Relaxed structures: Ni2GeSi

In Ni2GeSi, every Ni atom was replaced by Pd or Pt. Each began in the structure of Ni2GeSi, and the atoms and the lattice relaxed within its symmetry.

Ni2GeSi (Pmc21), relaxed in WC (SIESTA):
{"group": "Pmc2_1", "cell": {"a": 3.393, "b": 5.665, "c": 5.248}, "sites": [["Ge", "2a", 0, 0.3364, 0.1807], ["Ni", "2a", 0, 0.0597, 0.5105], ["Ni", "2b", 0.5, 0.4329, 0.4941], ["Si", "2b", 0.5, 0.1616, 0.8147]]}

Pd2GeSi (Pmc21), relaxed in r2SCAN (VASP):
{"group": "Pmc2_1", "cell": {"a": 3.527, "b": 6.215, "c": 5.652}, "sites": [["Ge", "2a", 0, 0.3261, 0.1787], ["Pd", "2a", 0, 0.0554, 0.5045], ["Pd", "2b", 0.5, 0.4366, 0.5], ["Si", "2b", 0.5, 0.1733, 0.8168]]}

Pd2GeSi (Pmc21), relaxed in WC (SIESTA):
{"group": "Pmc2_1", "cell": {"a": 3.505, "b": 6.222, "c": 5.659}, "sites": [["Ge", "2a", 0, 0.3266, 0.1772], ["Pd", "2a", 0, 0.0583, 0.5075], ["Pd", "2b", 0.5, 0.4339, 0.4981], ["Si", "2b", 0.5, 0.1721, 0.8172]]}

Pt2GeSi (Pmc21), relaxed in r2SCAN (VASP):
{"group": "Pmc2_1", "cell": {"a": 3.669, "b": 6.037, "c": 5.703}, "sites": [["Ge", "2a", 0, 0.3387, 0.1827], ["Pt", "2a", 0, 0.0467, 0.4921], ["Pt", "2b", 0.5, 0.4325, 0.5077], ["Si", "2b", 0.5, 0.1658, 0.8174]]}

Pt2GeSi (Pmc21), relaxed in WC (SIESTA):
{"group": "Pmc2_1", "cell": {"a": 3.674, "b": 6.039, "c": 5.709}, "sites": [["Ge", "2a", 0, 0.3402, 0.1805], ["Pt", "2a", 0, 0.0505, 0.4983], ["Pt", "2b", 0.5, 0.4309, 0.5039], ["Si", "2b", 0.5, 0.1627, 0.8172]]}

Pd2GeSi (Pmc21), held on the lattice of Ni2GeSi, relaxed in r2SCAN (VASP):
{"group": "Pmc2_1", "cell": {"a": 3.378, "b": 5.705, "c": 5.229}, "sites": [["Ge", "2a", 0, 0.3313, 0.1651], ["Pd", "2a", 0, 0.0656, 0.516], ["Pd", "2b", 0.5, 0.4293, 0.4881], ["Si", "2b", 0.5, 0.1684, 0.8307]]}

Pd2GeSi (Pmc21), held on the lattice of Ni2GeSi, relaxed in PBEsol (VASP):
{"group": "Pmc2_1", "cell": {"a": 3.387, "b": 5.641, "c": 5.224}, "sites": [["Ge", "2a", 0, 0.3342, 0.1653], ["Pd", "2a", 0, 0.0667, 0.5175], ["Pd", "2b", 0.5, 0.4281, 0.4866], ["Si", "2b", 0.5, 0.1655, 0.8307]]}

Pd2GeSi (Pmc21), held on the lattice of Ni2GeSi, relaxed in WC (SIESTA):
{"group": "Pmc2_1", "cell": {"a": 3.394, "b": 5.664, "c": 5.247}, "sites": [["Ge", "2a", 0, 0.3345, 0.1644], ["Pd", "2a", 0, 0.0671, 0.5179], ["Pd", "2b", 0.5, 0.4272, 0.4867], ["Si", "2b", 0.5, 0.1652, 0.831]]}
